Crystal record: Hf2TiO (Cc)

This crystal was built from Hf2ZrO (Cc) by replacing Zr by Ti.

The DFT code relaxed the cell in r2SCAN, with the DFT code's soft PAW datasets, plane waves to 500 eV, Gaussian smearing of 0.1 eV. A copy was also relaxed with the hybrid HSE06, PBEsol and the machine-learned potential MACE-MPA-0.

Computing times, on virtual CPUs of a shared AMD EPYC server
Method | k-points | One run
r2SCAN | 8×8×7 | 3.5 min on 1 CPU
PBEsol | 8×8×7 | 1.9 min on 1 CPU
r2SCAN (second run) | 8×8×7 | 2.2 min on 1 CPU
HSE06 | 7×7×6 | 1.8 min on 8 CPUs
MACE-MPA-0 | n/a | under 1 s on 1 CPU
PBEsol+DMFT (w2dynamics) | 8×8×8 | not given
One run is the wall time to compute the 8-atom cell from scratch, at fixed geometry with those k-points, plus any analysis of its bands, orbitals and charges, which differs between methods. DMFT's k-points and times are for primitive cells, which can have fewer atoms, and one run covers its bands and all the iterations of its loop.

HSE06 tends to make a metal's bands too wide and its moments too large, so a GGA is often nearer to measurement. The density of states is a broadened average over interpolated bands, and can be 20% or more from the value at the Fermi level itself.

Property | Method and value
Formation energy (eV/atom) | r2SCAN gives −1.447, HSE06 gives −1.375, PBEsol gives −1.407, MACE-MPA-0 gives −1.422
Volume per atom (Å³) | r2SCAN gives 16.00, HSE06 gives 16.01, PBEsol gives 15.64, MACE-MPA-0 gives 16.11
Bulk modulus (GPa) | r2SCAN gives 157, HSE06 gives 160, PBEsol gives 158, MACE-MPA-0 gives 164
Density of states at E_F (states/eV per atom) | r2SCAN gives 0.37, HSE06 gives 0.24, PBEsol gives 0.43
Shear modulus (GPa) | r2SCAN gives 71, HSE06 gives 80, PBEsol gives 69, MACE-MPA-0 gives 55
Debye temperature from elasticity (K) | r2SCAN gives 337, HSE06 gives 357, PBEsol gives 331, MACE-MPA-0 gives 297

It has no band gap in r2SCAN, and the states at the Fermi level are mainly Hf d and Ti d. It has none in HSE06 either. Dynamical mean-field theory (PBEsol+DMFT in w2dynamics; U = 4.6 eV and J = 0.57 eV on Ti d; a static U of 8 eV on O p) describes the paramagnet at 600 K. Such results depend on U and J, and some true Mott insulators stay metals. The paramagnet is a Fermi liquid. It has a mass enhancement of 1.1 and no large unscreened d moment.

At 0 K, PBEsol finds no imaginary vibration at the zone centre.

The crystal is monoclinic (Cc). Its primitive cell in POSCAR format:
Hf2TiO
1.0
2.7784 -4.711 0.0177
5.4689 -0.06 0.0177
-2.7437 1.5871 4.9898
O Ti Hf
2 2 4
Direct
0.3403 0.8256 0.2496
0.8256 0.3403 0.7496
0.5863 0.7294 0.0062
0.7294 0.5863 0.5062
0.9169 0.0784 0.9949
0.0784 0.9169 0.4949
0.414 0.2485 0.4971
0.2485 0.414 0.9971